Relaxed structures: SrPd2AsP3

Biaxial strain was applied to SrPd2AsP3 in the (010) plane. Positive strain is tensile. Indices refer to the conventional cell of the ordered crystal (Imm2). On the tetragonal axes of the simpler crystal in which As and P aren't told apart, (010) is of the type {100}. The atoms and the rest of the lattice relaxed, so that the only stress is the imposed one.

SrPd2AsP3 (Imm2), relaxed in mBEEF (VASP):
{"group": "Imm2", "cell": {"a": 5.718, "b": 6.954, "c": 7.046}, "sites": [["As", "2b", 0, 0.5, 0.7266], ["P", "2b", 0, 0.5, 0.2785], ["P", "4d", 0, 0.2741, 0.4923], ["Pd", "4c", 0.2475, 0, 0.5103], ["Sr", "2a", 0, 0, 0.9897]]}

SrPd2AsP3 (Imm2), relaxed in r2SCAN+SOC (our DFT code):
{"group": "Imm2", "cell": {"a": 5.682, "b": 7.013, "c": 7.125}, "sites": [["As", "2b", 0, 0.5, 0.7234], ["P", "2b", 0, 0.5, 0.2784], ["P", "4d", 0, 0.2738, 0.4915], ["Pd", "4c", 0.2473, 0, 0.5127], ["Sr", "2a", 0, 0, 0.9898]]}

SrPd2AsP3 (Imm2), relaxed in HSE06 (our DFT code):
{"group": "Imm2", "cell": {"a": 5.67, "b": 7.002, "c": 7.113}, "sites": [["As", "2b", 0, 0.5, 0.7225], ["P", "2b", 0, 0.5, 0.28], ["P", "4d", 0, 0.2753, 0.4921], ["Pd", "4c", 0.2472, 0, 0.5122], ["Sr", "2a", 0, 0, 0.9888]]}

SrPd2AsP3 (Imm2), relaxed in HSE12s (our DFT code):
{"group": "Imm2", "cell": {"a": 5.663, "b": 6.999, "c": 7.105}, "sites": [["As", "2b", 0, 0.5, 0.7222], ["P", "2b", 0, 0.5, 0.2807], ["P", "4d", 0, 0.2757, 0.4922], ["Pd", "4c", 0.2472, 0, 0.5121], ["Sr", "2a", 0, 0, 0.9887]]}

SrPd2AsP3 (Imm2), relaxed in LDA (SIESTA):
{"group": "Imm2", "cell": {"a": 5.601, "b": 6.939, "c": 7.077}, "sites": [["As", "2b", 0, 0.5, 0.725], ["P", "2b", 0, 0.5, 0.2779], ["P", "4d", 0, 0.2715, 0.491], ["Pd", "4c", 0.248, 0, 0.5143], ["Sr", "2a", 0, 0, 0.9864]]}

SrPd2AsP3 (Imm2), -1.6% biaxial strain in the (010) plane, relaxed in r2SCAN (our DFT code):
{"group": "Imm2", "cell": {"a": 5.595, "b": 7.081, "c": 7.008}, "sites": [["As", "2b", 0, 0.5, 0.7228], ["P", "2b", 0, 0.5, 0.2788], ["P", "4d", 0, 0.2741, 0.4911], ["Pd", "4c", 0.2455, 0, 0.5122], ["Sr", "2a", 0, 0, 0.9918]]}

SrPd2AsP3 (Imm2), -1.6% biaxial strain in the (010) plane, relaxed in PBEsol (our DFT code):
{"group": "Imm2", "cell": {"a": 5.542, "b": 7.042, "c": 6.971}, "sites": [["As", "2b", 0, 0.5, 0.7235], ["P", "2b", 0, 0.5, 0.2786], ["P", "4d", 0, 0.2725, 0.4912], ["Pd", "4c", 0.246, 0, 0.5121], ["Sr", "2a", 0, 0, 0.9913]]}

SrPd2AsP3 (Imm2), -1.6% biaxial strain in the (010) plane, relaxed in mBEEF (VASP):
{"group": "Imm2", "cell": {"a": 5.626, "b": 7.028, "c": 6.934}, "sites": [["As", "2b", 0, 0.5, 0.7255], ["P", "2b", 0, 0.5, 0.2788], ["P", "4d", 0, 0.2746, 0.4917], ["Pd", "4c", 0.2452, 0, 0.51], ["Sr", "2a", 0, 0, 0.9923]]}

SrPd2AsP3 (Imm2), -1.6% biaxial strain in the (010) plane, relaxed in r2SCAN+SOC (our DFT code):
{"group": "Imm2", "cell": {"a": 5.591, "b": 7.081, "c": 7.011}, "sites": [["As", "2b", 0, 0.5, 0.7227], ["P", "2b", 0, 0.5, 0.2789], ["P", "4d", 0, 0.2741, 0.4911], ["Pd", "4c", 0.2456, 0, 0.5122], ["Sr", "2a", 0, 0, 0.9919]]}

SrPd2AsP3 (Imm2), -1.6% biaxial strain in the (010) plane, relaxed in HSE06 (our DFT code):
{"group": "Imm2", "cell": {"a": 5.577, "b": 7.062, "c": 7.0}, "sites": [["As", "2b", 0, 0.5, 0.7222], ["P", "2b", 0, 0.5, 0.2801], ["P", "4d", 0, 0.2755, 0.4917], ["Pd", "4c", 0.2458, 0, 0.5117], ["Sr", "2a", 0, 0, 0.9908]]}

SrPd2AsP3 (Imm2), -1.6% biaxial strain in the (010) plane, relaxed in HSE12s (our DFT code):
{"group": "Imm2", "cell": {"a": 5.57, "b": 7.055, "c": 6.994}, "sites": [["As", "2b", 0, 0.5, 0.722], ["P", "2b", 0, 0.5, 0.2805], ["P", "4d", 0, 0.2761, 0.4918], ["Pd", "4c", 0.2458, 0, 0.5116], ["Sr", "2a", 0, 0, 0.9906]]}

SrPd2AsP3 (Imm2), -1.6% biaxial strain in the (010) plane, relaxed in LDA (SIESTA):
{"group": "Imm2", "cell": {"a": 5.511, "b": 7.015, "c": 6.964}, "sites": [["As", "2b", 0, 0.5, 0.7236], ["P", "2b", 0, 0.5, 0.2788], ["P", "4d", 0, 0.2717, 0.4903], ["Pd", "4c", 0.2461, 0, 0.5136], ["Sr", "2a", 0, 0, 0.9899]]}

SrPd2AsP3 (Imm2), -0.8% biaxial strain in the (010) plane, relaxed in r2SCAN (our DFT code):
{"group": "Imm2", "cell": {"a": 5.641, "b": 7.047, "c": 7.065}, "sites": [["As", "2b", 0, 0.5, 0.7231], ["P", "2b", 0, 0.5, 0.2786], ["P", "4d", 0, 0.274, 0.4913], ["Pd", "4c", 0.2464, 0, 0.5124], ["Sr", "2a", 0, 0, 0.9908]]}

SrPd2AsP3 (Imm2), -0.8% biaxial strain in the (010) plane, relaxed in PBEsol (our DFT code):
{"group": "Imm2", "cell": {"a": 5.587, "b": 7.005, "c": 7.028}, "sites": [["As", "2b", 0, 0.5, 0.7242], ["P", "2b", 0, 0.5, 0.2781], ["P", "4d", 0, 0.2726, 0.4915], ["Pd", "4c", 0.2468, 0, 0.5124], ["Sr", "2a", 0, 0, 0.99]]}

SrPd2AsP3 (Imm2), -0.8% biaxial strain in the (010) plane, relaxed in mBEEF (VASP):
{"group": "Imm2", "cell": {"a": 5.672, "b": 6.993, "c": 6.99}, "sites": [["As", "2b", 0, 0.5, 0.726], ["P", "2b", 0, 0.5, 0.2785], ["P", "4d", 0, 0.2744, 0.4919], ["Pd", "4c", 0.2462, 0, 0.5101], ["Sr", "2a", 0, 0, 0.9915]]}

SrPd2AsP3 (Imm2), -0.8% biaxial strain in the (010) plane, relaxed in r2SCAN+SOC (our DFT code):
{"group": "Imm2", "cell": {"a": 5.637, "b": 7.048, "c": 7.068}, "sites": [["As", "2b", 0, 0.5, 0.723], ["P", "2b", 0, 0.5, 0.2786], ["P", "4d", 0, 0.274, 0.4913], ["Pd", "4c", 0.2464, 0, 0.5124], ["Sr", "2a", 0, 0, 0.9909]]}

SrPd2AsP3 (Imm2), -0.8% biaxial strain in the (010) plane, relaxed in HSE06 (our DFT code):
{"group": "Imm2", "cell": {"a": 5.623, "b": 7.033, "c": 7.057}, "sites": [["As", "2b", 0, 0.5, 0.7224], ["P", "2b", 0, 0.5, 0.28], ["P", "4d", 0, 0.2754, 0.4919], ["Pd", "4c", 0.2464, 0, 0.5119], ["Sr", "2a", 0, 0, 0.99]]}

SrPd2AsP3 (Imm2), -0.8% biaxial strain in the (010) plane, relaxed in HSE12s (our DFT code):
{"group": "Imm2", "cell": {"a": 5.616, "b": 7.027, "c": 7.051}, "sites": [["As", "2b", 0, 0.5, 0.7221], ["P", "2b", 0, 0.5, 0.2805], ["P", "4d", 0, 0.276, 0.4919], ["Pd", "4c", 0.2465, 0, 0.5119], ["Sr", "2a", 0, 0, 0.9898]]}

SrPd2AsP3 (Imm2), -0.8% biaxial strain in the (010) plane, relaxed in LDA (SIESTA):
{"group": "Imm2", "cell": {"a": 5.556, "b": 6.978, "c": 7.02}, "sites": [["As", "2b", 0, 0.5, 0.7243], ["P", "2b", 0, 0.5, 0.2783], ["P", "4d", 0, 0.2717, 0.4907], ["Pd", "4c", 0.2469, 0, 0.5139], ["Sr", "2a", 0, 0, 0.9883]]}

SrPd2AsP3 (Imm2), +0.8% biaxial strain in the (010) plane, relaxed in r2SCAN (our DFT code):
{"group": "Imm2", "cell": {"a": 5.732, "b": 6.972, "c": 7.179}, "sites": [["As", "2b", 0, 0.5, 0.7238], ["P", "2b", 0, 0.5, 0.2782], ["P", "4d", 0, 0.2733, 0.4918], ["Pd", "4c", 0.2486, 0, 0.513], ["Sr", "2a", 0, 0, 0.9882]]}

SrPd2AsP3 (Imm2), +0.8% biaxial strain in the (010) plane, relaxed in PBEsol (our DFT code):
{"group": "Imm2", "cell": {"a": 5.677, "b": 6.922, "c": 7.141}, "sites": [["As", "2b", 0, 0.5, 0.7257], ["P", "2b", 0, 0.5, 0.2773], ["P", "4d", 0, 0.2722, 0.4922], ["Pd", "4c", 0.2491, 0, 0.513], ["Sr", "2a", 0, 0, 0.9866]]}

SrPd2AsP3 (Imm2), +0.8% biaxial strain in the (010) plane, relaxed in mBEEF (VASP):
{"group": "Imm2", "cell": {"a": 5.763, "b": 6.913, "c": 7.103}, "sites": [["As", "2b", 0, 0.5, 0.727], ["P", "2b", 0, 0.5, 0.2785], ["P", "4d", 0, 0.2736, 0.4926], ["Pd", "4c", 0.2492, 0, 0.5105], ["Sr", "2a", 0, 0, 0.9884]]}

SrPd2AsP3 (Imm2), +0.8% biaxial strain in the (010) plane, relaxed in r2SCAN+SOC (our DFT code):
{"group": "Imm2", "cell": {"a": 5.728, "b": 6.974, "c": 7.182}, "sites": [["As", "2b", 0, 0.5, 0.7237], ["P", "2b", 0, 0.5, 0.2782], ["P", "4d", 0, 0.2734, 0.4918], ["Pd", "4c", 0.2486, 0, 0.5131], ["Sr", "2a", 0, 0, 0.9884]]}

SrPd2AsP3 (Imm2), +0.8% biaxial strain in the (010) plane, relaxed in HSE06 (our DFT code):
{"group": "Imm2", "cell": {"a": 5.713, "b": 6.975, "c": 7.171}, "sites": [["As", "2b", 0, 0.5, 0.7225], ["P", "2b", 0, 0.5, 0.2802], ["P", "4d", 0, 0.2751, 0.4923], ["Pd", "4c", 0.2482, 0, 0.5126], ["Sr", "2a", 0, 0, 0.9875]]}

SrPd2AsP3 (Imm2), +0.8% biaxial strain in the (010) plane, relaxed in HSE12s (our DFT code):
{"group": "Imm2", "cell": {"a": 5.706, "b": 6.97, "c": 7.165}, "sites": [["As", "2b", 0, 0.5, 0.7221], ["P", "2b", 0, 0.5, 0.2809], ["P", "4d", 0, 0.2756, 0.4924], ["Pd", "4c", 0.2482, 0, 0.5125], ["Sr", "2a", 0, 0, 0.9873]]}

SrPd2AsP3 (Imm2), +0.8% biaxial strain in the (010) plane, relaxed in LDA (SIESTA):
{"group": "Imm2", "cell": {"a": 5.646, "b": 6.895, "c": 7.133}, "sites": [["As", "2b", 0, 0.5, 0.7259], ["P", "2b", 0, 0.5, 0.2775], ["P", "4d", 0, 0.2711, 0.4915], ["Pd", "4c", 0.2494, 0, 0.5148], ["Sr", "2a", 0, 0, 0.984]]}

SrPd2AsP3 (Imm2), +1.6% biaxial strain in the (010) plane, relaxed in r2SCAN (our DFT code):
{"group": "Imm2", "cell": {"a": 5.777, "b": 6.928, "c": 7.236}, "sites": [["As", "2b", 0, 0.5, 0.7242], ["P", "2b", 0, 0.5, 0.2781], ["P", "4d", 0, 0.2727, 0.4922], ["Pd", "4c", 0.2497, 0.5, 0.0135], ["Sr", "2a", 0, 0, 0.9865]]}

SrPd2AsP3 (Imm2), +1.6% biaxial strain in the (010) plane, relaxed in PBEsol (our DFT code):
{"group": "Imm2", "cell": {"a": 5.722, "b": 6.875, "c": 7.198}, "sites": [["As", "2b", 0, 0.5, 0.7264], ["P", "2b", 0, 0.5, 0.277], ["P", "4d", 0, 0.2717, 0.4926], ["Pd", "4c", 0.2493, 0.5, 0.0135], ["Sr", "2a", 0, 0, 0.9844]]}

SrPd2AsP3 (Imm2), +1.6% biaxial strain in the (010) plane, relaxed in mBEEF (VASP):
{"group": "Imm2", "cell": {"a": 5.809, "b": 6.866, "c": 7.159}, "sites": [["As", "2b", 0, 0.5, 0.7274], ["P", "2b", 0, 0.5, 0.2785], ["P", "4d", 0, 0.2729, 0.4929], ["Pd", "4c", 0.2485, 0.5, 0.0108], ["Sr", "2a", 0, 0, 0.9867]]}

SrPd2AsP3 (Imm2), +1.6% biaxial strain in the (010) plane, relaxed in r2SCAN+SOC (our DFT code):
{"group": "Imm2", "cell": {"a": 5.773, "b": 6.931, "c": 7.239}, "sites": [["As", "2b", 0, 0.5, 0.7241], ["P", "2b", 0, 0.5, 0.2781], ["P", "4d", 0, 0.2728, 0.4921], ["Pd", "4c", 0.2498, 0.5, 0.0135], ["Sr", "2a", 0, 0, 0.9866]]}

SrPd2AsP3 (Imm2), +1.6% biaxial strain in the (010) plane, relaxed in HSE06 (our DFT code):
{"group": "Imm2", "cell": {"a": 5.759, "b": 6.943, "c": 7.228}, "sites": [["As", "2b", 0, 0.5, 0.7226], ["P", "2b", 0, 0.5, 0.2805], ["P", "4d", 0, 0.2748, 0.4926], ["Pd", "4c", 0.2494, 0, 0.5129], ["Sr", "2a", 0, 0, 0.986]]}

SrPd2AsP3 (Imm2), +1.6% biaxial strain in the (010) plane, relaxed in HSE12s (our DFT code):
{"group": "Imm2", "cell": {"a": 5.751, "b": 6.937, "c": 7.222}, "sites": [["As", "2b", 0, 0.5, 0.7221], ["P", "2b", 0, 0.5, 0.2812], ["P", "4d", 0, 0.2753, 0.4927], ["Pd", "4c", 0.2495, 0, 0.5128], ["Sr", "2a", 0, 0, 0.9857]]}

SrPd2AsP3 (Imm2), +1.6% biaxial strain in the (010) plane, relaxed in LDA (SIESTA):
{"group": "Imm2", "cell": {"a": 5.69, "b": 6.847, "c": 7.19}, "sites": [["As", "2b", 0, 0.5, 0.7267], ["P", "2b", 0, 0.5, 0.2774], ["P", "4d", 0, 0.2706, 0.492], ["Pd", "4c", 0.2488, 0.5, 0.0153], ["Sr", "2a", 0, 0, 0.9813]]}

SrPd2AsP3 (Imm2), +1.6% biaxial strain in the (010) plane, other dimensions held, relaxed in r2SCAN (our DFT code):
{"group": "Imm2", "cell": {"a": 5.777, "b": 7.012, "c": 7.236}, "sites": [["As", "2b", 0, 0.5, 0.7236], ["P", "2b", 0, 0.5, 0.2784], ["P", "4d", 0, 0.2734, 0.4921], ["Pd", "4c", 0.2486, 0, 0.5136], ["Sr", "2a", 0, 0, 0.9867]]}

SrPd2AsP3 (Imm2), +1.6% biaxial strain in the (010) plane, other dimensions held, relaxed in PBEsol (our DFT code):
{"group": "Imm2", "cell": {"a": 5.722, "b": 6.965, "c": 7.198}, "sites": [["As", "2b", 0, 0.5, 0.7257], ["P", "2b", 0, 0.5, 0.2775], ["P", "4d", 0, 0.2721, 0.4925], ["Pd", "4c", 0.249, 0, 0.5135], ["Sr", "2a", 0, 0, 0.9848]]}

SrPd2AsP3 (Imm2), +1.6% biaxial strain in the (010) plane, other dimensions held, relaxed in mBEEF (VASP):
{"group": "Imm2", "cell": {"a": 5.809, "b": 6.954, "c": 7.159}, "sites": [["As", "2b", 0, 0.5, 0.7269], ["P", "2b", 0, 0.5, 0.2789], ["P", "4d", 0, 0.2737, 0.4929], ["Pd", "4c", 0.2492, 0, 0.5106], ["Sr", "2a", 0, 0, 0.9872]]}

SrPd2AsP3 (Imm2), +1.6% biaxial strain in the (010) plane, other dimensions held, relaxed in r2SCAN+SOC (our DFT code):
{"group": "Imm2", "cell": {"a": 5.773, "b": 7.013, "c": 7.239}, "sites": [["As", "2b", 0, 0.5, 0.7235], ["P", "2b", 0, 0.5, 0.2785], ["P", "4d", 0, 0.2735, 0.492], ["Pd", "4c", 0.2485, 0, 0.5135], ["Sr", "2a", 0, 0, 0.9869]]}

SrPd2AsP3 (Imm2), +1.6% biaxial strain in the (010) plane, other dimensions held, relaxed in HSE06 (our DFT code):
{"group": "Imm2", "cell": {"a": 5.759, "b": 7.005, "c": 7.228}, "sites": [["As", "2b", 0, 0.5, 0.7222], ["P", "2b", 0, 0.5, 0.2808], ["P", "4d", 0, 0.2753, 0.4926], ["Pd", "4c", 0.2482, 0, 0.513], ["Sr", "2a", 0, 0, 0.986]]}

SrPd2AsP3 (Imm2), +1.6% biaxial strain in the (010) plane, other dimensions held, relaxed in HSE12s (our DFT code):
{"group": "Imm2", "cell": {"a": 5.751, "b": 7.0, "c": 7.222}, "sites": [["As", "2b", 0, 0.5, 0.7217], ["P", "2b", 0, 0.5, 0.2814], ["P", "4d", 0, 0.2758, 0.4926], ["Pd", "4c", 0.2483, 0, 0.5129], ["Sr", "2a", 0, 0, 0.9858]]}

SrPd2AsP3 (Imm2), +1.6% biaxial strain in the (010) plane, other dimensions held, relaxed in LDA (SIESTA):
{"group": "Imm2", "cell": {"a": 5.69, "b": 6.939, "c": 7.19}, "sites": [["As", "2b", 0, 0.5, 0.726], ["P", "2b", 0, 0.5, 0.2777], ["P", "4d", 0, 0.271, 0.4919], ["Pd", "4c", 0.2493, 0, 0.5153], ["Sr", "2a", 0, 0, 0.9819]]}
